Computed properties of ZrV4Se10 (P-3m1)

This crystal was modelled from ZrTi4S10 (P-3m1; itself made from HfTi4Se10 by substitution) by replacing S by Se, then replacing Ti by V.

The geometry is from r2SCAN+rVV10 (our DFT code, 500 eV cutoff) under symmetry constraints. Single-point runs followed with the hybrid HSE06 (our DFT code). Values from rVV10 (our DFT code) follow a separate relaxation.

Computing times, on virtual CPUs of a shared AMD EPYC server
Method | k-points | One run
r2SCAN+rVV10 (our DFT code) | 9×9×1 | 56 s on 2 CPUs
r2SCAN+rVV10 (VASP) | 9×9×1 | not given
rVV10 (our DFT code) | 9×9×1 | 67 s on 1 CPU
HSE06 (our DFT code) | 9×9×1 | 63 s on 12 CPUs
PBEsol+DMFT (w2dynamics) | 12×12×1 | not given
One run is the wall time to compute the 15-atom cell from scratch, at fixed geometry with those k-points, plus any analysis of its bands, orbitals and charges, which differs between methods. DMFT's k-points and times are for primitive cells, which can have fewer atoms, and one run covers its bands and all the iterations of its loop.

r2SCAN+rVV10 tends to overstate a metal's moments. HSE06 tends to make a metal's bands too wide and its moments too large, so a GGA is often nearer to measurement. The density of states is a broadened average over interpolated bands, and can be 20% or more from the value at the Fermi level itself. Bulk ZrV4Se10 was computed with parallel spins. At its relaxed geometry under rVV10, the lower of two antiparallel starts ends within 15 meV per magnetic atom, so the true order is left open.

Property | r2SCAN+rVV10 | HSE06 | rVV10
Formation energy (eV/atom) | −0.954 | n/a | −0.737
Spin moment per atom (μB) | 0.29 | 0.27 | 0.28
Volume per atom (Å³) | 21.32 | n/a | 21.89
Density of states within 0.4 eV of E_F (states/eV per atom) | 0.56 | 0.28 | 0.70

It has no band gap in r2SCAN+rVV10, and the states at the Fermi level are mainly V d. It has none in HSE06 either. r2SCAN-L in the program VASP has no result, as it failed a test of convergence. Dynamical mean-field theory (PBEsol+DMFT in w2dynamics; U = 4.9 eV and J = 0.64 eV on V d; a static U of 3 eV on Se p) describes the paramagnet at 600 K. Such results depend on U and J, and some true Mott insulators stay metals. The paramagnet is a Fermi liquid. It has a mass enhancement of 1.8 and unscreened d moments of up to 0.8 μB.

At 0 K, rVV10 finds no imaginary vibration at the zone centre.

The crystal is trigonal (P-3m1). Its primitive cell in POSCAR format:
ZrV4Se10
1.0
3.5093 0 0
-1.7547 3.0392 0
0 0 29.9913
Se V Zr
10 4 1
Direct
0.6667 0.3333 0.2454
0.6667 0.3333 0.0487
0.6667 0.3333 0.8522
0.6667 0.3333 0.6554
0.6667 0.3333 0.4435
0.3333 0.6667 0.1478
0.3333 0.6667 0.9513
0.3333 0.6667 0.7546
0.3333 0.6667 0.5565
0.3333 0.6667 0.3446
0 0 0.295
0 0 0.0983
0 0 0.9017
0 0 0.705
0 0 0.5